Computed properties of VGa4 (Im-3m)

VGa4 was modelled from MnGa4 (Im-3m) by replacing Mn by V.

Structure relaxed by PBEsol in the program GPAW. Also run on that structure: TM (VASP). Relaxed separately: the machine-learned potential MACE-MPA-0 and r2SCAN (VASP).

Computing times, on virtual CPUs of a shared AMD EPYC server
Method | k-points | One run
PBEsol (GPAW) | 6×6×6 | 3.4 min on 4 CPUs
TM (VASP) | 6×6×6 | not given
r2SCAN (VASP) | 6×6×6 | not given
MACE-MPA-0 | n/a | under 1 s on 1 CPU
PBEsol+DMFT (w2dynamics) | 14×14×14 | not given
One run is the wall time to compute the 10-atom cell from scratch, at fixed geometry with those k-points, plus any analysis of its bands, orbitals and charges, which differs between methods. DMFT's k-points and times are for primitive cells, which can have fewer atoms, and one run covers its bands and all the iterations of its loop.

TM is Tao and Mo's meta-GGA, which comes from an expansion of the density matrix. The density of states is a broadened average over interpolated bands, and can be 20% or more from the value at the Fermi level itself. Bulk VGa4 was computed with parallel spins. At its relaxed geometry under PBEsol, one antiparallel start ends about 30 meV per magnetic atom higher, and no other order was tried.

data_VGa4
_symmetry_space_group_name_H-M 'Im-3m'
_symmetry_Int_Tables_number 229
_cell_length_a 5.737
_cell_length_b 5.737
_cell_length_c 5.737
_cell_angle_alpha 90
_cell_angle_beta 90
_cell_angle_gamma 90
loop_
_atom_site_label
_atom_site_fract_x
_atom_site_fract_y
_atom_site_fract_z
V1 0 0 0
Ga1 0.25 0.25 0.25

Formation energy (eV/atom): PBEsol gives −0.075, MACE-MPA-0 gives −0.115, r2SCAN gives −0.101
Spin moment per atom (μB): PBEsol gives 0.13, TM gives 0.13, r2SCAN gives 0.17
Volume per atom (Å³): PBEsol gives 18.89, MACE-MPA-0 gives 19.08, r2SCAN gives 19.06
Bulk modulus (GPa): MACE-MPA-0 gives 72
Density of states within 0.4 eV of E_F (states/eV per atom): PBEsol gives 0.84, TM gives 0.76, r2SCAN gives 0.58

It has no band gap in PBEsol, and the states at the Fermi level are mainly V d and Ga p. Dynamical mean-field theory (PBEsol+DMFT in w2dynamics; U = 4.9 eV and J = 0.64 eV on V d) describes the paramagnet at 600 K. Such results depend on U and J. The paramagnet is a Fermi liquid. It has a mass enhancement of 1.3 and no large unscreened d moment.

At 0 K, MACE-MPA-0 finds no imaginary vibration in a supercell of 80 atoms.